Relaxed structures: MoS2

In MoS2, every S atom was replaced by Se or Te. Each began in the structure of MoS2, and the atoms and the lattice relaxed within its symmetry.

MoTe2 (R3m), relaxed in rVV10:
{"group": "R3m", "cell": {"a": 3.605, "c": 21.322}, "sites": [["Mo", "3a", 0, 0, 0.9997], ["Te", "3a", 0, 0, 0.2477], ["Te", "3a", 0, 0, 0.4186]]}

MoSe2 (R3m), held on the lattice of MoS2, relaxed in rVV10:
{"group": "R3m", "cell": {"a": 3.218, "c": 18.527}, "sites": [["Mo", "3a", 0, 0, 0.0003], ["Se", "3a", 0, 0, 0.5745], ["Se", "3a", 0, 0, 0.7591]]}
